Relaxed structures: Hf2Ge

One point defect at a time was put into Hf2Ge: Ge vacancy; Hf vacancy. The perfect cell has 24 atoms. Its lattice was held, and the atoms relaxed.

Hf2Ge (I4/mcm), relaxed in PBE (GPAW):
{"group": "I4/mcm", "cell": {"a": 6.632, "c": 5.326}, "sites": [["Ge", "4a", 0, 0, 0.25], ["Hf", "8h", 0.1553, 0.3447, 0]]}

A neutral Ge vacancy in Hf2Ge (I4/mcm), 24-atom cell, relaxed in PBE (GPAW):
{"group": "I422", "cell": {"a": 9.379, "c": 10.651}, "sites": [["Ge", "2a", 0, 0, 0], ["Ge", "4c", 0, 0.5, 0], ["Ge", "4d", 0, 0.5, 0.25], ["Ge", "4e", 0, 0, 0.2547], ["Hf", "16k", 0.0923, 0.248, 0.6263], ["Hf", "16k", 0.0962, 0.2498, 0.1252]]}

A neutral Hf vacancy in Hf2Ge (I4/mcm), 24-atom cell, relaxed in PBE (GPAW):
{"group": "Imm2", "cell": {"a": 9.379, "b": 10.651, "c": 9.379}, "sites": [["Ge", "8e", 0.2428, 0.3768, 0.2554], ["Ge", "8e", 0.2462, 0.3756, 0.7466], ["Hf", "2a", 0, 0, 0.3442], ["Hf", "2a", 0, 0, 0.66], ["Hf", "2b", 0, 0.5, 0.6371], ["Hf", "4c", 0.1543, 0, 0.0009], ["Hf", "4c", 0.1581, 0.5, 0.9968], ["Hf", "4d", 0, 0.2498, 0.1575], ["Hf", "4d", 0, 0.2507, 0.8439], ["Hf", "8e", 0.1573, 0.2419, 0.502]]}
